Relaxed structures: Pt4Ni3PdAu4Ga4

In Pt4Ni3PdAu4Ga4, every Ga atom was replaced by Al or In. Each began in the structure of Pt4Ni3PdAu4Ga4, and the atoms and the lattice relaxed within its symmetry.

Pt4Ni3PdAu4Al4 (I4mm), relaxed in PBEsol:
{"group": "I4mm", "cell": {"a": 5.72, "c": 13.844}, "sites": [["Al", "8c", 0.2448, 0.2448, 0.1033], ["Au", "8c", 0.2466, 0.2466, 0.8681], ["Ni", "2a", 0, 0, 0.9973], ["Ni", "4b", 0, 0.5, 0.4981], ["Pd", "2a", 0, 0, 0.5015], ["Pt", "2a", 0, 0, 0.2208], ["Pt", "2a", 0, 0, 0.7165], ["Pt", "4b", 0, 0.5, 0.2169]]}

Pt4Ni3PdAu4Al4 (I4mm), relaxed in HSE06:
{"group": "I4mm", "cell": {"a": 5.749, "c": 13.894}, "sites": [["Al", "8c", 0.2453, 0.2453, 0.1031], ["Au", "8c", 0.2464, 0.2464, 0.868], ["Ni", "2a", 0, 0, 0.0002], ["Ni", "4b", 0, 0.5, 0.001], ["Pd", "2a", 0, 0, 0.5022], ["Pt", "2a", 0, 0, 0.2183], ["Pt", "2a", 0, 0, 0.715], ["Pt", "4b", 0, 0.5, 0.2148]]}

Pt4Ni3PdAu4In4 (I4mm), relaxed in PBEsol:
{"group": "I4mm", "cell": {"a": 5.996, "c": 13.957}, "sites": [["Au", "8c", 0.2438, 0.2438, 0.8678], ["In", "8c", 0.2457, 0.2457, 0.1027], ["Ni", "2a", 0, 0, 0.9849], ["Ni", "4b", 0, 0.5, 0.4831], ["Pd", "2a", 0, 0, 0.4868], ["Pt", "2a", 0, 0, 0.2374], ["Pt", "2a", 0, 0, 0.7289], ["Pt", "4b", 0, 0.5, 0.2327]]}

Pt4Ni3PdAu4In4 (I4mm), relaxed in HSE06:
{"group": "I4mm", "cell": {"a": 6.057, "c": 13.925}, "sites": [["Au", "8c", 0.2435, 0.2435, 0.8677], ["In", "8c", 0.2457, 0.2457, 0.1026], ["Ni", "2a", 0, 0, 0.9868], ["Ni", "4b", 0, 0.5, 0.4856], ["Pd", "2a", 0, 0, 0.4875], ["Pt", "2a", 0, 0, 0.2358], ["Pt", "2a", 0, 0, 0.7274], ["Pt", "4b", 0, 0.5, 0.2309]]}

Pt4Ni3PdAu4Al4 (I4mm), held on the lattice of Pt4Ni3PdAu4Ga4, relaxed in r2SCAN:
{"group": "I4mm", "cell": {"a": 5.769, "c": 13.949}, "sites": [["Al", "8c", 0.245, 0.245, 0.1036], ["Au", "8c", 0.2464, 0.2464, 0.8685], ["Ni", "2a", 0, 0, 0.9984], ["Ni", "4b", 0, 0.5, 0.4992], ["Pd", "2a", 0, 0, 0.5021], ["Pt", "2a", 0, 0, 0.2191], ["Pt", "2a", 0, 0, 0.7152], ["Pt", "4b", 0, 0.5, 0.215]]}

Pt4Ni3PdAu4Al4 (I4mm), held on the lattice of Pt4Ni3PdAu4Ga4, relaxed in PBEsol:
{"group": "I4mm", "cell": {"a": 5.743, "c": 13.834}, "sites": [["Al", "8c", 0.2449, 0.2449, 0.1033], ["Au", "8c", 0.2465, 0.2465, 0.8681], ["Ni", "2a", 0, 0, 0.9974], ["Ni", "4b", 0, 0.5, 0.4981], ["Pd", "2a", 0, 0, 0.5015], ["Pt", "2a", 0, 0, 0.2207], ["Pt", "2a", 0, 0, 0.7165], ["Pt", "4b", 0, 0.5, 0.2167]]}

Pt4Ni3PdAu4Al4 (I4mm), held on the lattice of Pt4Ni3PdAu4Ga4, relaxed in HSE06:
{"group": "I4mm", "cell": {"a": 5.781, "c": 13.897}, "sites": [["Al", "8c", 0.2454, 0.2454, 0.1033], ["Au", "8c", 0.2463, 0.2463, 0.868], ["Ni", "2a", 0, 0, 0.0003], ["Ni", "4b", 0, 0.5, 0.0012], ["Pd", "2a", 0, 0, 0.5022], ["Pt", "2a", 0, 0, 0.218], ["Pt", "2a", 0, 0, 0.7149], ["Pt", "4b", 0, 0.5, 0.2145]]}
